Relaxed structures: Te

In pure Te, every Te atom was replaced by S or Se. Each began in the structure of Te, and the atoms and the lattice relaxed within its symmetry.

Te (C2/m), unstable to distortion according to a learned potential, relaxed in PBEsol (Quantum ESPRESSO):
{"group": "C2/m", "cell": {"a": 7.544, "b": 4.356, "c": 5.671, "beta": 90.01}, "sites": [["Te", "2a", 0, 0, 0], ["Te", "4i", 0.1706, 0.5, 0.3335]]}

Te (C2/m), unstable to distortion according to a learned potential, relaxed in optB88-vdW (SIESTA):
{"group": "C2/m", "cell": {"a": 7.855, "b": 4.497, "c": 5.79, "beta": 90.34}, "sites": [["Te", "2a", 0, 0, 0], ["Te", "4i", 0.1801, 0.5, 0.6659]]}

S (C2/m), unstable to distortion according to a learned potential, relaxed in PBEsol (Quantum ESPRESSO):
{"group": "C2/m", "cell": {"a": 6.238, "b": 3.447, "c": 4.704, "beta": 93.2}, "sites": [["S", "2a", 0, 0, 0], ["S", "4i", 0.2003, 0.5, 0.6513]]}

S (C2/m), unstable to distortion according to a learned potential, relaxed in optB88-vdW (SIESTA):
{"group": "C2/m", "cell": {"a": 6.526, "b": 3.559, "c": 4.802, "beta": 93.72}, "sites": [["S", "2a", 0, 0, 0], ["S", "4i", 0.202, 0.5, 0.6517]]}

Se (C2/m), unstable to distortion according to a learned potential, relaxed in PBEsol (Quantum ESPRESSO):
{"group": "C2/m", "cell": {"a": 6.719, "b": 3.796, "c": 5.135, "beta": 91.16}, "sites": [["Se", "2a", 0, 0, 0], ["Se", "4i", 0.1904, 0.5, 0.6602]]}

Se (C2/m), unstable to distortion according to a learned potential, relaxed in optB88-vdW (SIESTA):
{"group": "C2/m", "cell": {"a": 7.072, "b": 3.945, "c": 5.264, "beta": 91.59}, "sites": [["Se", "2a", 0, 0, 0], ["Se", "4i", 0.1941, 0.5, 0.6597]]}
